Relaxed structures from a DFT study of interstitial Mn in ZrO2 (P42/nmc)

They can include metastable forms and reference structures, such as a clean host or a free molecule. Learned potentials proposed many of the starting structures, and made any amorphous part.

A periodic cell (MnO40Zr20, charge +7, atomic moments summing to 2 μB), relaxed in r2SCAN:
61
Lattice="3.6008 7.2017 -5.2272 3.6008 7.2017 5.2272 7.2017 -3.6008 -5.2272" pbc="T T T"
O 10.016 2.764 -7.951
O 8.015 4.395 -7.705
Zr 9.695 4.418 -6.608
Zr 6.232 4.476 -6.552
Mn 11.891 6.264 -6.146
O 10.242 6.28 -5.458
O 10.025 2.77 -5.36
O 6.269 2.805 -5.32
O 6.242 6.221 -5.349
O 13.452 9.974 -5.329
O 4.385 4.469 -5.079
O 8.206 4.619 -5.108
O 8.149 7.986 -5.11
O 7.964 0.977 -4.862
O 12.112 7.794 -4.882
Zr 7.789 -0.892 -3.998
Zr 8.122 2.841 -4.01
Zr 4.515 6.204 -3.993
Zr 8.377 9.797 -3.946
Zr 11.774 9.853 -3.866
Zr 4.579 2.672 -3.824
Zr 7.975 6.336 -3.802
Zr 11.666 6.316 -3.394
O 6.092 -0.935 -2.756
O 9.816 2.648 -2.77
O 6.376 2.51 -2.738
O 2.755 2.749 -2.667
O 6.222 6.393 -2.738
O 9.77 6.376 -2.698
O 9.965 9.837 -2.711
O 4.368 0.906 -2.458
O 4.614 4.447 -2.477
O 8.017 4.514 -2.462
O 8.048 8.21 -2.456
O 8.082 11.631 -2.524
O 11.749 8.152 -2.255
O 8.159 0.41 -2.148
O 4.564 8.545 -2.142
Zr 6.062 0.885 -1.401
Zr 2.606 0.75 -1.261
Zr 2.877 4.57 -1.341
Zr 6.425 11.983 -1.293
Zr 6.334 4.357 -1.222
Zr 9.766 4.549 -1.248
Zr 6.46 7.802 -1.215
Zr 9.895 8.2 -1.198
O 6.451 9.898 -0.867
O 2.598 2.692 -0.245
O 9.819 6.314 -0.168
O 6.44 2.533 -0.111
O 6.231 6.154 -0.089
O 4.518 4.385 0.135
O 8.056 4.459 0.202
O 8.048 8.095 0.205
O 0.857 0.866 0.323
O 4.934 8.405 0.347
O 2.685 2.683 1.234
Zr 4.467 6.172 1.326
Zr 7.969 6.259 1.327
O 6.222 6.283 2.504
O 4.404 8.085 2.93

A periodic cell (MnO96Zr48, charge +3, atomic moments summing to 1.9 μB), relaxed in r2SCAN:
145
Lattice="0 -7.2017 10.4544 7.2017 -10.8025 0 7.2017 10.8025 0" pbc="T T T"
O 4.592 -6.382 0.236
O 8.097 -6.178 0.194
O 4.502 -2.822 0.192
O 8.048 0.904 0.203
O 11.756 0.901 0.203
O 8.011 4.422 0.238
O 4.505 4.622 0.196
O 8.108 7.989 0.195
O 8.006 -2.619 0.267
O 11.8 -2.621 0.269
O 1.292 0.899 0.563
O 4.112 0.906 0.565
Zr 8.015 -7.896 1.22
Zr 0.809 -1.098 1.233
Zr 4.587 -1.103 1.218
Zr 4.591 2.905 1.23
Zr 4.51 -4.602 1.279
Zr 8.098 -4.399 1.29
Zr 11.706 -4.401 1.294
Zr 8.103 -0.857 1.327
Zr 11.691 -0.859 1.326
Zr 8.109 2.662 1.319
Zr 11.704 2.658 1.318
Zr 8.094 6.206 1.279
Mn 2.701 0.904 1.886
O 9.9 -8.059 2.179
O 2.703 -0.937 2.179
O 6.319 -8.152 2.334
O 2.701 -4.538 2.326
O 6.298 -4.502 2.329
O 6.28 -0.852 2.34
O 13.515 -0.859 2.343
O 6.291 2.659 2.335
O 9.905 2.67 2.329
O 6.305 6.302 2.331
O 9.901 -4.467 2.356
O 9.9 -0.874 2.352
O 8.116 -6.325 2.822
O 0.914 -2.679 2.824
O 4.486 -2.681 2.818
O 4.489 4.478 2.826
O 4.509 -6.338 2.861
O 8.092 -2.666 2.86
O 11.709 -2.667 2.862
O 8.083 0.902 2.854
O 11.721 0.9 2.854
O 8.097 4.466 2.863
O 8.295 -9.914 3.026
O 4.307 0.911 3.029
Zr 6.348 -9.905 3.906
Zr 2.703 -6.328 3.901
Zr 6.321 -6.3 3.923
Zr 9.904 -6.23 3.914
Zr 2.698 -2.782 3.908
Zr 6.284 -2.702 3.918
Zr 9.899 -2.666 3.901
Zr 13.516 -2.703 3.922
Zr 6.254 0.899 3.905
Zr 9.902 0.904 3.901
Zr 6.288 4.502 3.926
Zr 2.7 0.885 4.38
O 6.371 -8.11 4.939
O 2.7 -4.537 4.929
O 6.318 -4.499 4.933
O 9.902 -4.466 4.95
O 13.489 -4.5 4.937
O 6.233 2.692 4.941
O 9.9 2.688 4.934
O 6.356 -11.699 4.953
O 9.898 -8.004 5.027
O 2.705 -1.023 5.031
O 6.246 -0.896 4.95
O 9.907 -0.876 4.953
O 4.549 -9.895 5.433
O 8.093 -6.261 5.449
O 8.056 0.905 5.435
O 4.532 -6.32 5.491
O 11.709 -6.265 5.451
O 4.524 -2.751 5.452
O 0.88 -2.747 5.456
O 8.09 -2.672 5.455
O 11.718 -2.673 5.456
O 8.068 4.482 5.493
O 8.125 -9.912 5.62
O 4.477 0.886 5.622
Zr 4.497 -8.125 6.517
Zr 8.095 -8.04 6.542
Zr 11.711 -8.049 6.547
Zr 0.899 -4.525 6.532
Zr 4.504 -4.528 6.533
Zr 8.106 -4.46 6.494
Zr 11.699 -4.463 6.494
Zr 8.101 -0.877 6.502
Zr 11.698 -0.877 6.5
Zr 8.111 2.677 6.517
Zr 8.082 -11.779 6.566
Zr 4.519 -0.986 6.56
O 2.702 -8.063 7.508
O 2.702 -4.527 7.508
O 9.901 -0.911 7.541
O 6.282 -11.72 7.579
O 9.905 -11.681 7.592
O 6.303 -8.066 7.564
O 9.9 -8.122 7.598
O 6.323 -4.521 7.556
O 9.902 -4.492 7.552
O 13.482 -4.521 7.555
O 6.318 -0.914 7.579
O 6.304 2.74 7.564
O 4.498 -9.897 8.039
O 8.139 -6.309 8.046
O 11.665 -6.309 8.046
O 8.105 0.906 8.041
O 8.101 -13.502 8.056
O 4.504 -2.701 8.058
O 8.102 -2.711 8.077
O 11.7 -2.712 8.078
O 8.086 -9.905 8.15
O 0.889 -6.284 8.19
O 4.516 -6.282 8.187
O 4.519 0.914 8.152
Zr 13.432 -6.298 9.049
Zr 6.3 -13.49 9.112
Zr 2.701 -9.976 9.098
Zr 6.287 -9.913 9.117
Zr 9.902 -9.857 9.117
Zr 6.375 -6.298 9.05
Zr 9.902 -6.308 9.141
Zr 6.302 -2.688 9.116
Zr 9.901 -2.749 9.093
Zr 2.701 -2.616 9.12
Zr 6.317 0.893 9.119
Zr 2.703 -6.296 9.152
O 2.718 -8.2 10.063
O 2.693 -4.396 10.07
O 6.477 -15.354 10.161
O 6.299 -11.705 10.158
O 9.903 -11.61 10.216
O 9.902 -8.076 10.223
O 6.125 -8.046 10.165
O 13.685 -8.045 10.167
O 6.121 -4.551 10.162
O 9.903 -4.522 10.191
O 9.901 -0.996 10.173
O 6.309 -0.9 10.161

A periodic cell (MnO96Zr48, charge +1, atomic moments summing to 3.9 μB), relaxed in r2SCAN:
145
Lattice="0 -7.2017 10.4544 7.2017 -10.8025 0 7.2017 10.8025 0" pbc="T T T"
O 8.122 -6.273 0.235
O 4.484 -2.73 0.228
O 4.484 4.531 0.235
O 8.122 8.075 0.229
O 4.495 -6.306 0.263
O 8.112 -2.696 0.284
O 11.694 -2.696 0.284
O 0.815 0.901 0.339
O 4.592 0.903 0.341
O 8.087 0.901 0.268
O 11.719 0.901 0.268
O 8.111 4.497 0.263
Zr 8.01 -8.004 1.309
Zr 4.506 -4.522 1.301
Zr 8.104 -4.481 1.31
Zr 11.703 -4.481 1.311
Zr 0.805 -0.998 1.306
Zr 4.598 -0.998 1.305
Zr 8.122 -0.894 1.312
Zr 11.684 -0.895 1.312
Mn 2.704 0.896 1.308
Zr 8.119 2.699 1.306
Zr 11.687 2.699 1.305
Zr 4.596 2.8 1.309
Zr 8.099 6.281 1.301
O 9.904 -8.018 2.276
O 2.702 -4.476 2.327
O 6.304 -4.503 2.341
O 2.701 -0.991 2.269
O 9.903 2.703 2.339
O 6.302 6.3 2.341
O 6.271 -8.116 2.381
O 9.903 -4.525 2.351
O 6.334 -0.884 2.383
O 9.903 -0.902 2.36
O 13.472 -0.883 2.383
O 6.334 2.686 2.381
O 8.17 -9.902 2.941
O 4.496 -6.29 2.87
O 8.078 -6.305 2.88
O 0.872 -2.703 2.866
O 4.531 -2.701 2.865
O 8.11 -2.711 2.887
O 11.697 -2.711 2.887
O 4.434 0.896 2.941
O 8.106 0.901 2.881
O 11.7 0.901 2.881
O 4.528 4.5 2.881
O 8.108 4.512 2.87
Zr 6.313 -9.905 3.918
Zr 2.701 -6.303 3.917
Zr 6.284 -6.301 3.934
Zr 9.903 -6.284 3.897
Zr 2.702 -2.714 3.88
Zr 6.315 -2.694 3.935
Zr 9.903 -2.7 3.929
Zr 13.492 -2.695 3.936
Zr 6.291 0.896 3.918
Zr 9.903 0.899 3.916
Zr 6.321 4.501 3.934
Zr 2.701 0.906 4.132
O 2.701 -4.497 4.923
O 9.903 2.696 4.938
O 6.323 -11.695 4.973
O 6.315 -8.108 4.977
O 9.903 -8.06 4.991
O 6.296 -4.499 4.963
O 9.903 -4.5 4.957
O 13.511 -4.499 4.963
O 2.701 -0.936 4.984
O 6.281 -0.893 4.973
O 9.904 -0.899 4.968
O 6.29 2.694 4.976
O 4.515 -9.907 5.48
O 8.137 -9.899 5.55
O 4.506 -6.305 5.479
O 8.093 -6.29 5.5
O 11.712 -6.29 5.5
O 0.893 -2.704 5.479
O 4.509 -2.704 5.479
O 8.096 -2.696 5.495
O 11.71 -2.697 5.495
O 8.09 0.896 5.48
O 8.098 4.498 5.479
O 4.467 0.904 5.55
Zr 4.529 -8.115 6.51
Zr 0.872 -4.494 6.508
Zr 4.53 -4.494 6.509
Zr 8.106 -4.496 6.538
Zr 11.699 -4.496 6.538
Zr 8.11 -0.894 6.533
Zr 11.698 -0.895 6.532
Zr 8.075 2.687 6.51
Zr 8.101 -11.728 6.556
Zr 8.099 -8.072 6.564
Zr 11.706 -8.073 6.564
Zr 4.504 -0.925 6.555
O 2.701 -8.067 7.517
O 2.701 -4.529 7.514
O 6.297 -11.707 7.582
O 9.903 -11.718 7.588
O 6.307 -8.103 7.591
O 9.902 -8.097 7.596
O 6.313 -4.49 7.578
O 9.903 -4.512 7.574
O 13.492 -4.492 7.578
O 6.308 -0.903 7.582
O 9.904 -0.882 7.57
O 6.297 2.698 7.59
O 8.104 -13.516 8.092
O 4.498 -9.882 8.088
O 8.104 -9.914 8.134
O 0.864 -6.296 8.082
O 4.538 -6.296 8.083
O 8.097 -6.307 8.122
O 11.708 -6.307 8.121
O 4.501 -2.713 8.092
O 8.112 -2.691 8.105
O 11.694 -2.692 8.105
O 4.501 0.889 8.134
O 8.107 0.92 8.088
Zr 2.701 -6.299 8.939
Zr 6.295 -13.491 9.129
Zr 2.702 -9.889 9.144
Zr 6.299 -9.914 9.133
Zr 6.31 -2.688 9.129
Zr 6.306 0.889 9.133
Zr 9.903 -9.907 9.163
Zr 6.308 -6.301 9.181
Zr 9.903 -6.305 9.151
Zr 13.498 -6.302 9.18
Zr 2.701 -2.707 9.153
Zr 9.903 -2.696 9.152
O 2.703 -8.031 10.124
O 2.704 -4.567 10.126
O 6.297 -15.278 10.197
O 6.303 -11.704 10.186
O 9.903 -11.702 10.189
O 6.309 -8.127 10.203
O 9.903 -8.094 10.208
O 13.498 -8.127 10.203
O 6.308 -4.474 10.197
O 9.904 -4.508 10.19
O 6.304 -0.9 10.186
O 9.903 -0.901 10.17

A periodic cell (MnO96Zr48, charge -1, atomic moments summing to 2.1 μB), relaxed in r2SCAN:
145
Lattice="0 -7.2017 10.4544 7.2017 -10.8025 0 7.2017 10.8025 0" pbc="T T T"
O 8.112 -6.247 0.229
O 4.479 -2.745 0.226
O 4.479 4.555 0.228
O 8.113 8.051 0.225
O 4.504 -6.31 0.281
O 8.092 -2.686 0.297
O 11.705 -2.686 0.297
O 0.892 0.908 0.294
O 4.491 0.899 0.294
O 8.086 0.904 0.286
O 11.712 0.903 0.286
O 8.091 4.489 0.28
Zr 8.057 -8.026 1.3
Zr 4.501 -4.512 1.311
Zr 8.1 -4.484 1.321
Zr 11.699 -4.485 1.319
Zr 0.855 -0.969 1.292
Zr 4.543 -0.969 1.3
Zr 8.103 -0.89 1.334
Zr 11.7 -0.89 1.334
Zr 8.098 2.697 1.327
Zr 11.701 2.698 1.326
Zr 4.54 2.776 1.296
Zr 8.096 6.289 1.31
Mn 2.699 0.909 1.613
O 2.698 -4.499 2.336
O 6.298 -4.498 2.339
O 9.899 2.704 2.346
O 6.299 6.303 2.338
O 6.276 -8.113 2.386
O 9.899 -7.948 2.386
O 9.899 -4.5 2.357
O 2.697 -1.047 2.375
O 6.321 -0.885 2.388
O 9.901 -0.899 2.363
O 13.48 -0.88 2.388
O 6.321 2.685 2.386
O 8.136 -9.898 2.918
O 4.495 -6.295 2.893
O 8.072 -6.259 2.897
O 0.871 -2.738 2.882
O 4.525 -2.737 2.884
O 8.104 -2.703 2.905
O 11.697 -2.703 2.904
O 4.462 0.9 2.919
O 8.105 0.901 2.897
O 11.695 0.904 2.898
O 4.525 4.542 2.895
O 8.102 4.505 2.893
Zr 6.326 -9.9 3.912
Zr 2.698 -6.293 3.927
Zr 6.29 -6.304 3.939
Zr 9.9 -6.307 3.911
Zr 2.696 -2.689 3.897
Zr 6.302 -2.694 3.937
Zr 9.9 -2.708 3.938
Zr 13.499 -2.695 3.935
Zr 6.273 0.904 3.913
Zr 9.9 0.9 3.931
Zr 6.307 4.5 3.937
Zr 2.698 0.907 4.134
O 2.699 -4.499 4.948
O 6.302 -11.699 4.979
O 6.303 -8.102 4.981
O 9.895 -8.051 5.048
O 6.299 -4.499 4.965
O 9.898 -4.499 4.971
O 13.5 -4.499 4.965
O 2.7 -0.944 5.038
O 6.294 -0.895 4.979
O 9.901 -0.903 4.968
O 6.295 2.702 4.982
O 9.899 2.706 4.953
O 4.493 -9.9 5.498
O 4.499 -6.3 5.503
O 8.081 -6.293 5.518
O 11.714 -6.294 5.516
O 0.883 -2.702 5.494
O 4.514 -2.702 5.495
O 8.096 -2.698 5.513
O 11.702 -2.7 5.514
O 8.104 0.902 5.497
O 8.099 4.503 5.503
O 8.092 -9.898 5.553
O 4.504 0.906 5.554
Zr 4.499 -8.107 6.534
Zr 0.896 -4.498 6.532
Zr 4.499 -4.498 6.531
Zr 8.096 -4.496 6.544
Zr 11.703 -4.497 6.545
Zr 8.099 -0.888 6.537
Zr 11.699 -0.889 6.535
Zr 8.097 2.696 6.534
Zr 8.097 -11.724 6.562
Zr 8.093 -8.078 6.574
Zr 11.706 -8.078 6.575
Zr 4.5 -0.921 6.563
O 2.698 -4.493 7.55
O 6.292 -11.704 7.586
O 9.899 -11.687 7.607
O 2.698 -8.097 7.552
O 6.288 -8.093 7.597
O 9.899 -8.095 7.617
O 6.296 -4.5 7.582
O 9.899 -4.515 7.578
O 13.503 -4.5 7.582
O 6.306 -0.902 7.587
O 9.9 -0.903 7.57
O 6.308 2.71 7.596
O 8.096 -13.491 8.096
O 4.498 -9.902 8.095
O 8.094 -9.896 8.146
O 0.895 -6.294 8.112
O 4.5 -6.293 8.112
O 8.089 -6.307 8.136
O 11.709 -6.307 8.136
O 4.499 -2.688 8.096
O 8.102 -2.706 8.122
O 11.697 -2.706 8.122
O 4.502 0.906 8.146
O 8.098 0.9 8.094
Zr 2.696 -9.923 9.148
Zr 2.698 -6.298 9.134
Zr 6.3 -13.492 9.152
Zr 6.286 -9.905 9.155
Zr 9.899 -9.886 9.172
Zr 6.279 -6.302 9.172
Zr 9.9 -6.306 9.165
Zr 13.522 -6.3 9.174
Zr 2.697 -2.668 9.16
Zr 6.296 -2.692 9.152
Zr 9.899 -2.714 9.156
Zr 6.309 0.896 9.157
O 2.689 -8.121 10.145
O 2.693 -4.474 10.148
O 6.297 -15.287 10.2
O 6.295 -11.699 10.188
O 9.897 -11.671 10.206
O 6.296 -8.112 10.207
O 9.897 -8.089 10.217
O 13.502 -8.112 10.206
O 6.293 -4.488 10.199
O 9.9 -4.508 10.193
O 6.298 -0.9 10.188
O 9.899 -0.928 10.179

A periodic cell (MnO96Zr48, charge +5, atomic moments summing to 3.8 μB), relaxed in r2SCAN:
145
Lattice="0 -7.2017 10.4544 7.2017 -10.8025 0 7.2017 10.8025 0" pbc="T T T"
O 4.6 -6.394 0.223
O 8.157 -6.186 0.181
O 4.511 -2.858 0.179
O 8.04 0.894 0.19
O 11.763 0.891 0.188
O 8.007 4.412 0.223
O 4.449 4.613 0.183
O 8.101 7.944 0.177
O 7.952 -2.603 0.256
O 11.853 -2.605 0.254
O 1.33 0.929 0.489
O 4.075 0.931 0.489
Zr 7.876 -7.896 1.249
Zr 0.865 -1.133 1.18
Zr 4.542 -1.132 1.179
Zr 4.507 -4.631 1.284
Zr 8.091 -4.389 1.275
Zr 11.721 -4.391 1.279
Zr 8.085 -0.855 1.341
Zr 11.727 -0.86 1.339
Zr 8.149 2.654 1.292
Zr 11.66 2.651 1.29
Zr 4.73 2.908 1.256
Zr 8.104 6.173 1.288
O 9.903 -7.883 1.655
Mn 2.702 1.08 1.744
O 2.706 -4.505 2.341
O 6.298 -4.482 2.342
O 9.906 -0.899 2.341
O 2.705 -0.711 2.252
O 6.198 -0.707 2.323
O 13.609 -0.724 2.324
O 9.905 2.68 2.349
O 6.313 6.327 2.341
O 6.226 -8.136 2.381
O 9.901 -4.432 2.374
O 6.383 2.665 2.384
O 8.105 -6.341 2.825
O 0.952 -2.624 2.799
O 4.459 -2.619 2.804
O 8.056 -2.607 2.847
O 11.746 -2.611 2.847
O 8.114 0.878 2.846
O 11.701 0.874 2.846
O 4.505 4.465 2.825
O 4.495 -6.301 2.852
O 8.114 4.505 2.855
O 8.428 -9.506 2.954
O 4.174 1.302 2.953
Zr 6.306 -9.883 3.921
Zr 2.705 -6.344 3.911
Zr 6.306 -6.29 3.929
Zr 9.904 -6.175 3.917
Zr 2.702 -2.823 3.939
Zr 6.262 -2.705 3.917
Zr 13.546 -2.697 3.915
Zr 9.901 -2.63 3.873
Zr 6.307 0.917 3.922
Zr 9.908 0.907 3.896
Zr 6.306 4.512 3.935
Zr 2.701 0.856 4.408
O 6.386 -11.692 4.94
O 6.305 -4.489 4.947
O 13.499 -4.486 4.947
O 6.216 -0.897 4.942
O 6.395 -8.092 4.958
O 9.907 -7.991 4.987
O 2.699 -4.557 4.96
O 9.902 -4.43 4.954
O 9.905 -0.852 4.97
O 6.203 2.707 4.957
O 9.896 2.669 4.959
O 2.699 -1.045 5.051
O 4.606 -9.893 5.414
O 8.106 -6.231 5.437
O 11.7 -6.236 5.438
O 0.883 -2.761 5.437
O 4.518 -2.769 5.439
O 8.082 -2.658 5.436
O 11.728 -2.658 5.433
O 7.992 0.905 5.413
O 4.548 -6.335 5.472
O 8.049 4.472 5.476
O 8.144 -9.918 5.559
O 4.463 0.877 5.557
Zr 4.529 -8.122 6.527
Zr 8.104 -8.019 6.498
Zr 11.705 -8.025 6.501
Zr 0.856 -4.535 6.519
Zr 4.551 -4.541 6.526
Zr 8.12 -4.437 6.492
Zr 11.692 -4.439 6.486
Zr 4.531 -0.995 6.549
Zr 8.102 -0.879 6.5
Zr 11.709 -0.879 6.497
Zr 8.081 2.682 6.526
Zr 8.077 -11.792 6.555
O 2.705 -8.074 7.52
O 2.703 -4.634 7.461
O 9.905 -0.926 7.547
O 6.283 -11.729 7.574
O 9.906 -11.701 7.607
O 6.337 -8.097 7.564
O 9.901 -8.136 7.575
O 6.335 -4.532 7.568
O 9.904 -4.488 7.559
O 13.474 -4.534 7.567
O 6.321 -0.925 7.575
O 6.272 2.705 7.564
O 8.115 -13.505 8.03
O 4.494 -9.906 8.027
O 8.151 -6.322 8.026
O 11.658 -6.328 8.028
O 4.497 -2.709 8.03
O 8.115 0.899 8.026
O 8.096 -9.943 8.117
O 0.863 -6.355 8.133
O 4.546 -6.349 8.136
O 8.101 -2.712 8.065
O 11.708 -2.716 8.061
O 4.512 0.872 8.115
Zr 2.703 -6.467 9.042
Zr 6.394 -6.315 9.038
Zr 13.419 -6.317 9.035
Zr 6.313 -13.489 9.094
Zr 2.704 -10.056 9.087
Zr 6.301 -9.923 9.109
Zr 9.905 -9.811 9.081
Zr 9.906 -6.327 9.13
Zr 9.906 -2.773 9.071
Zr 6.294 -2.687 9.099
Zr 2.704 -2.464 9.122
Zr 6.307 0.882 9.108
O 2.696 -4.46 9.61
O 2.706 -8.277 10.127
O 6.46 -15.358 10.166
O 6.329 -11.725 10.159
O 9.903 -11.531 10.247
O 9.901 -8.079 10.222
O 6.075 -8.047 10.152
O 6.145 -4.555 10.169
O 9.903 -4.537 10.198
O 9.909 -1.032 10.182
O 6.272 -0.922 10.161
O 6.535 2.754 10.152

A periodic cell (MnO96Zr48, charge +7, atomic moments summing to 2 μB), relaxed in r2SCAN:
145
Lattice="0 -7.2017 10.4544 7.2017 -10.8025 0 7.2017 10.8025 0" pbc="T T T"
O 4.574 -6.294 0.249
O 8.062 -6.135 0.174
O 8.066 -2.61 0.178
O 8.111 0.922 0.213
O 11.723 0.932 0.212
O 8.045 4.462 0.223
O 8.028 7.928 0.19
O 11.765 -2.654 0.252
O 4.176 -2.565 0.302
O 4.187 0.887 0.334
O 4.155 4.366 0.309
Mn 2.425 0.869 0.985
Zr 11.741 -4.491 1.223
Zr 7.924 -7.806 1.339
Zr 4.465 -4.475 1.277
Zr 8.004 -4.346 1.27
Zr 0.67 -1.213 1.344
Zr 8.211 -0.85 1.296
Zr 11.659 -0.851 1.255
Zr 8.185 2.704 1.317
Zr 11.698 2.734 1.318
O 7.834 -9.922 1.376
Zr 4.723 -0.959 1.415
Zr 4.691 2.746 1.416
Zr 8.13 6.186 1.357
O 2.655 -0.527 2.215
O 2.663 2.265 2.221
O 9.894 -4.707 2.327
O 2.712 -4.432 2.399
O 6.268 -4.425 2.369
O 6.485 -1.028 2.406
O 9.939 -0.943 2.408
O 6.437 2.759 2.421
O 9.926 2.756 2.384
O 6.304 6.225 2.355
O 6.246 -8.082 2.487
O 13.339 -1.02 2.487
O 8.158 -6.352 2.848
O 8.219 -2.834 2.848
O 8.165 0.903 2.833
O 11.631 0.921 2.804
O 4.512 -6.235 2.857
O 11.582 -2.976 2.862
O 0.914 -2.652 2.869
O 4.479 -2.522 2.905
O 4.743 0.86 2.86
O 4.476 4.291 2.916
O 8.159 4.547 2.877
Zr 2.739 -6.295 3.942
Zr 6.343 4.512 3.932
Zr 6.05 -9.902 3.995
O 8.142 -9.924 4.041
Zr 6.271 -6.301 3.963
Zr 9.937 -6.218 4.048
Zr 2.713 -2.793 3.994
Zr 6.345 -2.69 3.952
Zr 13.457 -2.703 3.985
Zr 9.904 -2.567 4.016
Zr 3.048 0.873 4.035
Zr 6.457 0.923 4.007
Zr 9.888 0.966 3.962
O 9.966 -8.095 4.961
O 2.755 -4.51 5.03
O 6.376 -4.495 4.994
O 13.498 -4.506 5.01
O 9.918 -4.428 4.99
O 2.78 -0.95 4.971
O 6.343 -0.876 5.007
O 9.935 -0.823 5.049
O 6.31 2.722 5.032
O 9.979 2.729 4.994
O 6.324 -11.701 5.056
O 6.333 -8.099 5.051
O 0.896 -2.746 5.446
O 4.546 -9.888 5.472
O 8.184 -9.919 5.516
O 4.577 -6.281 5.462
O 8.174 -6.262 5.471
O 11.682 -6.252 5.5
O 4.595 -2.719 5.483
O 8.126 -2.635 5.468
O 11.729 -2.647 5.472
O 4.553 0.897 5.509
O 8.138 0.949 5.472
O 8.11 4.506 5.478
Zr 4.581 -8.076 6.534
Zr 11.711 -8.061 6.537
Zr 4.579 -4.477 6.53
Zr 11.714 -4.456 6.538
Zr 8.143 -4.428 6.515
Zr 8.101 -11.841 6.577
Zr 8.154 -7.992 6.552
Zr 0.845 -4.524 6.557
Zr 4.536 -0.936 6.563
Zr 11.73 -0.887 6.6
Zr 8.111 -0.847 6.566
Zr 8.039 2.724 6.574
O 9.915 -11.812 7.606
O 2.726 -8.064 7.581
O 6.381 -8.098 7.631
O 9.931 -8.061 7.604
O 2.727 -4.521 7.595
O 6.373 -4.473 7.615
O 9.926 -4.49 7.606
O 13.468 -4.442 7.636
O 6.33 -0.899 7.619
O 6.26 2.684 7.644
O 6.332 -11.691 7.652
O 9.911 -0.79 7.65
O 8.155 -9.916 7.991
O 4.626 -6.305 8.027
O 8.093 -13.518 8.061
O 4.526 -9.853 8.115
O 0.813 -6.29 8.053
O 8.14 -6.3 8.063
O 11.713 -6.282 8.075
O 4.52 -2.729 8.116
O 8.146 -2.667 8.065
O 11.691 -2.627 8.081
O 4.482 0.855 8.078
O 8.089 0.954 8.083
Zr 2.744 -6.298 8.757
Zr 2.691 -9.969 9.132
Zr 9.924 -9.856 9.111
Zr 6.378 -9.841 9.066
Zr 6.405 -6.292 9.11
Zr 9.932 -6.262 9.142
Zr 13.416 -6.287 9.133
Zr 6.358 -2.742 9.097
Zr 9.923 -2.709 9.145
Zr 2.701 -2.598 9.129
Zr 6.278 0.862 9.135
Zr 6.29 -13.447 9.161
O 6.2 -11.568 10.228
O 9.928 -11.612 10.182
O 9.93 -8.071 10.218
O 2.111 -7.74 10.196
O 2.118 -4.899 10.213
O 6.161 -4.546 10.25
O 9.93 -4.48 10.229
O 6.108 -1.005 10.18
O 9.918 -0.955 10.227
O 6.386 -15.305 10.257
O 13.575 -8.069 10.254
O 6.179 -8.036 10.25
